Relaxed structures: CsAlSeS

A uniaxial stress strained CsAlSeS along [001]. Positive strain is tensile. Indices refer to the conventional cell of the ordered crystal (Ama2). The atoms and the rest of the lattice relaxed, so that the only stress is the imposed one.

CsAlSeS (Ama2), relaxed in LDA (GPAW):
{"group": "Ama2", "cell": {"a": 5.861, "b": 12.253, "c": 7.317}, "sites": [["Al", "4a", 0, 0, 0.3648], ["Cs", "4b", 0.25, 0.1908, 0.9986], ["S", "4b", 0.25, 0.4085, 0.6902], ["Se", "4b", 0.25, 0.1172, 0.5292]]}

CsAlSeS (Ama2), relaxed in MS2 (GPAW):
{"group": "Ama2", "cell": {"a": 5.981, "b": 12.776, "c": 7.632}, "sites": [["Al", "4a", 0, 0, 0.3655], ["Cs", "4b", 0.25, 0.1879, 0.993], ["S", "4b", 0.25, 0.4123, 0.6998], ["Se", "4b", 0.25, 0.111, 0.5245]]}

CsAlSeS (Ama2), relaxed in TM (VASP):
{"group": "Ama2", "cell": {"a": 5.909, "b": 12.593, "c": 7.487}, "sites": [["Al", "4a", 0, 0, 0.3632], ["Cs", "4b", 0.25, 0.193, 0.001], ["S", "4b", 0.25, 0.4111, 0.6922], ["Se", "4b", 0.25, 0.1133, 0.5264]]}

CsAlSeS (Ama2), relaxed in r2SCAN50 (our DFT code):
{"group": "Ama2", "cell": {"a": 5.917, "b": 12.722, "c": 7.632}, "sites": [["Al", "4a", 0, 0, 0.366], ["Cs", "4b", 0.25, 0.1874, 0.9906], ["S", "4b", 0.25, 0.412, 0.7019], ["Se", "4b", 0.25, 0.1105, 0.5244]]}

CsAlSeS (Ama2), relaxed in HSE06 (our DFT code):
{"group": "Ama2", "cell": {"a": 5.962, "b": 12.85, "c": 7.739}, "sites": [["Al", "4a", 0, 0, 0.3669], ["Cs", "4b", 0.25, 0.1854, 0.9875], ["S", "4b", 0.25, 0.4121, 0.7039], ["Se", "4b", 0.25, 0.1102, 0.5245]]}

CsAlSeS (Ama2), -0.5% uniaxial strain along [001], relaxed in r2SCAN (our DFT code):
{"group": "Ama2", "cell": {"a": 5.953, "b": 12.822, "c": 7.635}, "sites": [["Al", "4a", 0, 0, 0.3655], ["Cs", "4b", 0.25, 0.189, 0.9923], ["S", "4b", 0.25, 0.4121, 0.6997], ["Se", "4b", 0.25, 0.1109, 0.5253]]}

CsAlSeS (Ama2), -0.5% uniaxial strain along [001], relaxed in PBEsol (our DFT code):
{"group": "Ama2", "cell": {"a": 5.925, "b": 12.544, "c": 7.519}, "sites": [["Al", "4a", 0, 0, 0.3655], ["Cs", "4b", 0.25, 0.1883, 0.9945], ["S", "4b", 0.25, 0.4096, 0.6959], ["Se", "4b", 0.25, 0.1145, 0.5269]]}

CsAlSeS (Ama2), -0.5% uniaxial strain along [001], relaxed in LDA (GPAW):
{"group": "Ama2", "cell": {"a": 5.864, "b": 12.277, "c": 7.283}, "sites": [["Al", "4a", 0, 0, 0.3645], ["Cs", "4b", 0.25, 0.1916, 0.9995], ["S", "4b", 0.25, 0.4087, 0.6893], ["Se", "4b", 0.25, 0.117, 0.5295]]}

CsAlSeS (Ama2), -0.5% uniaxial strain along [001], relaxed in MS2 (GPAW):
{"group": "Ama2", "cell": {"a": 5.984, "b": 12.802, "c": 7.594}, "sites": [["Al", "4a", 0, 0, 0.3653], ["Cs", "4b", 0.25, 0.1886, 0.9939], ["S", "4b", 0.25, 0.4124, 0.6989], ["Se", "4b", 0.25, 0.1108, 0.5247]]}

CsAlSeS (Ama2), -0.5% uniaxial strain along [001], relaxed in TM (VASP):
{"group": "Ama2", "cell": {"a": 5.912, "b": 12.618, "c": 7.449}, "sites": [["Al", "4a", 0, 0, 0.3629], ["Cs", "4b", 0.25, 0.1939, 0.002], ["S", "4b", 0.25, 0.4113, 0.6912], ["Se", "4b", 0.25, 0.1131, 0.5268]]}

CsAlSeS (Ama2), -0.5% uniaxial strain along [001], relaxed in r2SCAN50 (our DFT code):
{"group": "Ama2", "cell": {"a": 5.92, "b": 12.749, "c": 7.593}, "sites": [["Al", "4a", 0, 0, 0.3657], ["Cs", "4b", 0.25, 0.1881, 0.9915], ["S", "4b", 0.25, 0.4122, 0.701], ["Se", "4b", 0.25, 0.1104, 0.5246]]}

CsAlSeS (Ama2), -0.5% uniaxial strain along [001], relaxed in HSE06 (our DFT code):
{"group": "Ama2", "cell": {"a": 5.966, "b": 12.876, "c": 7.699}, "sites": [["Al", "4a", 0, 0, 0.3667], ["Cs", "4b", 0.25, 0.186, 0.9884], ["S", "4b", 0.25, 0.4122, 0.703], ["Se", "4b", 0.25, 0.1101, 0.5247]]}

CsAlSeS (Ama2), +0.5% uniaxial strain along [001], relaxed in r2SCAN (our DFT code):
{"group": "Ama2", "cell": {"a": 5.947, "b": 12.769, "c": 7.712}, "sites": [["Al", "4a", 0, 0, 0.3659], ["Cs", "4b", 0.25, 0.1876, 0.9906], ["S", "4b", 0.25, 0.4117, 0.7015], ["Se", "4b", 0.25, 0.1112, 0.5248]]}

CsAlSeS (Ama2), +0.5% uniaxial strain along [001], relaxed in PBEsol (our DFT code):
{"group": "Ama2", "cell": {"a": 5.919, "b": 12.492, "c": 7.595}, "sites": [["Al", "4a", 0, 0, 0.366], ["Cs", "4b", 0.25, 0.187, 0.9927], ["S", "4b", 0.25, 0.4093, 0.6976], ["Se", "4b", 0.25, 0.1147, 0.5265]]}

CsAlSeS (Ama2), +0.5% uniaxial strain along [001], relaxed in LDA (GPAW):
{"group": "Ama2", "cell": {"a": 5.857, "b": 12.226, "c": 7.356}, "sites": [["Al", "4a", 0, 0, 0.3651], ["Cs", "4b", 0.25, 0.1899, 0.9975], ["S", "4b", 0.25, 0.4083, 0.6913], ["Se", "4b", 0.25, 0.1174, 0.5289]]}

CsAlSeS (Ama2), +0.5% uniaxial strain along [001], relaxed in MS2 (GPAW):
{"group": "Ama2", "cell": {"a": 5.978, "b": 12.751, "c": 7.67}, "sites": [["Al", "4a", 0, 0, 0.3658], ["Cs", "4b", 0.25, 0.1872, 0.9921], ["S", "4b", 0.25, 0.4121, 0.7007], ["Se", "4b", 0.25, 0.1111, 0.5243]]}

CsAlSeS (Ama2), +0.5% uniaxial strain along [001], relaxed in TM (VASP):
{"group": "Ama2", "cell": {"a": 5.906, "b": 12.568, "c": 7.524}, "sites": [["Al", "4a", 0, 0, 0.3634], ["Cs", "4b", 0.25, 0.1922, 0.0001], ["S", "4b", 0.25, 0.4109, 0.6933], ["Se", "4b", 0.25, 0.1135, 0.526]]}

CsAlSeS (Ama2), +0.5% uniaxial strain along [001], relaxed in r2SCAN50 (our DFT code):
{"group": "Ama2", "cell": {"a": 5.913, "b": 12.697, "c": 7.67}, "sites": [["Al", "4a", 0, 0, 0.3662], ["Cs", "4b", 0.25, 0.1868, 0.9897], ["S", "4b", 0.25, 0.4119, 0.7028], ["Se", "4b", 0.25, 0.1106, 0.5241]]}

CsAlSeS (Ama2), +0.5% uniaxial strain along [001], relaxed in HSE06 (our DFT code):
{"group": "Ama2", "cell": {"a": 5.959, "b": 12.824, "c": 7.776}, "sites": [["Al", "4a", 0, 0, 0.3671], ["Cs", "4b", 0.25, 0.1849, 0.9866], ["S", "4b", 0.25, 0.4119, 0.7047], ["Se", "4b", 0.25, 0.1103, 0.5244]]}

CsAlSeS (Ama2), +1% uniaxial strain along [001], relaxed in r2SCAN (our DFT code):
{"group": "Ama2", "cell": {"a": 5.944, "b": 12.743, "c": 7.75}, "sites": [["Al", "4a", 0, 0, 0.3662], ["Cs", "4b", 0.25, 0.187, 0.9898], ["S", "4b", 0.25, 0.4116, 0.7024], ["Se", "4b", 0.25, 0.1113, 0.5245]]}

CsAlSeS (Ama2), +1% uniaxial strain along [001], relaxed in PBEsol (our DFT code):
{"group": "Ama2", "cell": {"a": 5.915, "b": 12.467, "c": 7.633}, "sites": [["Al", "4a", 0, 0, 0.3662], ["Cs", "4b", 0.25, 0.1864, 0.9919], ["S", "4b", 0.25, 0.4091, 0.6985], ["Se", "4b", 0.25, 0.1149, 0.5263]]}

CsAlSeS (Ama2), +1% uniaxial strain along [001], relaxed in LDA (GPAW):
{"group": "Ama2", "cell": {"a": 5.854, "b": 12.2, "c": 7.393}, "sites": [["Al", "4a", 0, 0, 0.3654], ["Cs", "4b", 0.25, 0.1891, 0.9965], ["S", "4b", 0.25, 0.4081, 0.6922], ["Se", "4b", 0.25, 0.1176, 0.5287]]}

CsAlSeS (Ama2), +1% uniaxial strain along [001], relaxed in MS2 (GPAW):
{"group": "Ama2", "cell": {"a": 5.975, "b": 12.725, "c": 7.708}, "sites": [["Al", "4a", 0, 0, 0.366], ["Cs", "4b", 0.25, 0.1866, 0.9912], ["S", "4b", 0.25, 0.412, 0.7016], ["Se", "4b", 0.25, 0.1112, 0.5241]]}

CsAlSeS (Ama2), +1% uniaxial strain along [001], relaxed in TM (VASP):
{"group": "Ama2", "cell": {"a": 5.903, "b": 12.543, "c": 7.562}, "sites": [["Al", "4a", 0, 0, 0.3637], ["Cs", "4b", 0.25, 0.1914, 0.9992], ["S", "4b", 0.25, 0.4107, 0.6943], ["Se", "4b", 0.25, 0.1137, 0.5256]]}

CsAlSeS (Ama2), +1% uniaxial strain along [001], relaxed in r2SCAN50 (our DFT code):
{"group": "Ama2", "cell": {"a": 5.91, "b": 12.671, "c": 7.708}, "sites": [["Al", "4a", 0, 0, 0.3664], ["Cs", "4b", 0.25, 0.1861, 0.9889], ["S", "4b", 0.25, 0.4117, 0.7036], ["Se", "4b", 0.25, 0.1108, 0.5239]]}

CsAlSeS (Ama2), +1% uniaxial strain along [001], relaxed in HSE06 (our DFT code):
{"group": "Ama2", "cell": {"a": 5.956, "b": 12.798, "c": 7.815}, "sites": [["Al", "4a", 0, 0, 0.3673], ["Cs", "4b", 0.25, 0.1843, 0.9858], ["S", "4b", 0.25, 0.4118, 0.7055], ["Se", "4b", 0.25, 0.1104, 0.5242]]}

CsAlSeS (Ama2), +1% uniaxial strain along [001], other dimensions held, relaxed in r2SCAN (our DFT code):
{"group": "Ama2", "cell": {"a": 5.95, "b": 12.795, "c": 7.75}, "sites": [["Al", "4a", 0, 0, 0.3661], ["Cs", "4b", 0.25, 0.1872, 0.9898], ["S", "4b", 0.25, 0.4118, 0.7026], ["Se", "4b", 0.25, 0.111, 0.5243]]}

CsAlSeS (Ama2), +1% uniaxial strain along [001], other dimensions held, relaxed in PBEsol (our DFT code):
{"group": "Ama2", "cell": {"a": 5.922, "b": 12.518, "c": 7.633}, "sites": [["Al", "4a", 0, 0, 0.3661], ["Cs", "4b", 0.25, 0.1865, 0.9919], ["S", "4b", 0.25, 0.4093, 0.6988], ["Se", "4b", 0.25, 0.1145, 0.526]]}

CsAlSeS (Ama2), +1% uniaxial strain along [001], other dimensions held, relaxed in LDA (GPAW):
{"group": "Ama2", "cell": {"a": 5.86, "b": 12.253, "c": 7.393}, "sites": [["Al", "4a", 0, 0, 0.3653], ["Cs", "4b", 0.25, 0.1893, 0.9966], ["S", "4b", 0.25, 0.4083, 0.6925], ["Se", "4b", 0.25, 0.1172, 0.5284]]}

CsAlSeS (Ama2), +1% uniaxial strain along [001], other dimensions held, relaxed in MS2 (GPAW):
{"group": "Ama2", "cell": {"a": 5.981, "b": 12.777, "c": 7.708}, "sites": [["Al", "4a", 0, 0, 0.366], ["Cs", "4b", 0.25, 0.1867, 0.9912], ["S", "4b", 0.25, 0.4122, 0.7018], ["Se", "4b", 0.25, 0.1109, 0.5238]]}

CsAlSeS (Ama2), +1% uniaxial strain along [001], other dimensions held, relaxed in TM (VASP):
{"group": "Ama2", "cell": {"a": 5.91, "b": 12.594, "c": 7.562}, "sites": [["Al", "4a", 0, 0, 0.3637], ["Cs", "4b", 0.25, 0.1916, 0.9993], ["S", "4b", 0.25, 0.4109, 0.6945], ["Se", "4b", 0.25, 0.1133, 0.5253]]}

CsAlSeS (Ama2), +1% uniaxial strain along [001], other dimensions held, relaxed in r2SCAN50 (our DFT code):
{"group": "Ama2", "cell": {"a": 5.917, "b": 12.72, "c": 7.708}, "sites": [["Al", "4a", 0, 0, 0.3664], ["Cs", "4b", 0.25, 0.1863, 0.9889], ["S", "4b", 0.25, 0.412, 0.7038], ["Se", "4b", 0.25, 0.1104, 0.5237]]}

CsAlSeS (Ama2), +1% uniaxial strain along [001], other dimensions held, relaxed in HSE06 (our DFT code):
{"group": "Ama2", "cell": {"a": 5.963, "b": 12.852, "c": 7.815}, "sites": [["Al", "4a", 0, 0, 0.3673], ["Cs", "4b", 0.25, 0.1845, 0.9859], ["S", "4b", 0.25, 0.4121, 0.7057], ["Se", "4b", 0.25, 0.11, 0.5239]]}
